Relaxed structures: AuCu3Sn4

Films of AuCu3Sn4 with (10-10) faces were cut to different thicknesses. Each has the bulk's composition, and bare surfaces. The in-plane lattice was held at the bulk's, and all atoms relaxed.

The (10-10) surface of AuCu3Sn4 (P-3m1), 3.7 Å film, relaxed in PBE (GPAW):
8
Lattice="4.2453 0 0 0 10.4412 0 0 0 15.4547" pbc="T T F"
Sn 0 1.434 6.664
Sn 0 6.51 6.907
Au 2.123 0 7.727
Cu 2.123 5.221 7.727
Cu 2.123 7.778 7.701
Cu 2.123 2.663 7.754
Sn 0 3.932 8.548
Sn 0 9.008 8.791

The (10-10) surface of AuCu3Sn4 (P-3m1), 7.4 Å film, relaxed in PBE (GPAW):
16
Lattice="4.2453 0 0 0 10.4412 0 0 0 19.1367" pbc="T T F"
Sn 0 1.492 6.649
Sn 0 6.456 6.889
Au 2.123 10.439 7.704
Cu 2.123 2.667 7.814
Cu 2.123 5.213 7.84
Cu 2.123 7.732 7.805
Sn 0 3.902 8.812
Sn 0 9.041 8.824
Sn 2.123 1.4 10.313
Sn 2.123 6.539 10.325
Cu 0 2.709 11.332
Cu 0 5.228 11.296
Cu 0 7.774 11.323
Au 0 0.002 11.432
Sn 2.123 3.985 12.248
Sn 2.123 8.95 12.487

The (10-10) surface of AuCu3Sn4 (P-3m1), 11.0 Å film, relaxed in PBE (GPAW):
24
Lattice="4.2453 0 0 0 10.4412 0 0 0 22.8187" pbc="T T F"
Sn 0 1.525 6.656
Sn 0 6.429 6.772
Cu 2.123 2.697 7.819
Cu 2.123 5.216 7.847
Cu 2.123 7.727 7.801
Au 2.123 10.438 7.752
Sn 0 3.94 8.892
Sn 0 8.976 8.866
Sn 2.123 1.473 10.241
Sn 2.123 6.481 10.253
Au 0 0 11.409
Cu 0 2.704 11.431
Cu 0 5.221 11.409
Cu 0 7.738 11.388
Sn 2.123 3.96 12.566
Sn 2.123 8.969 12.578
Sn 0 6.502 13.927
Sn 0 1.466 13.953
Cu 2.123 2.715 15.018
Cu 2.123 5.225 14.972
Cu 2.123 7.744 15
Au 2.123 0.003 15.067
Sn 0 4.012 16.047
Sn 0 8.916 16.163
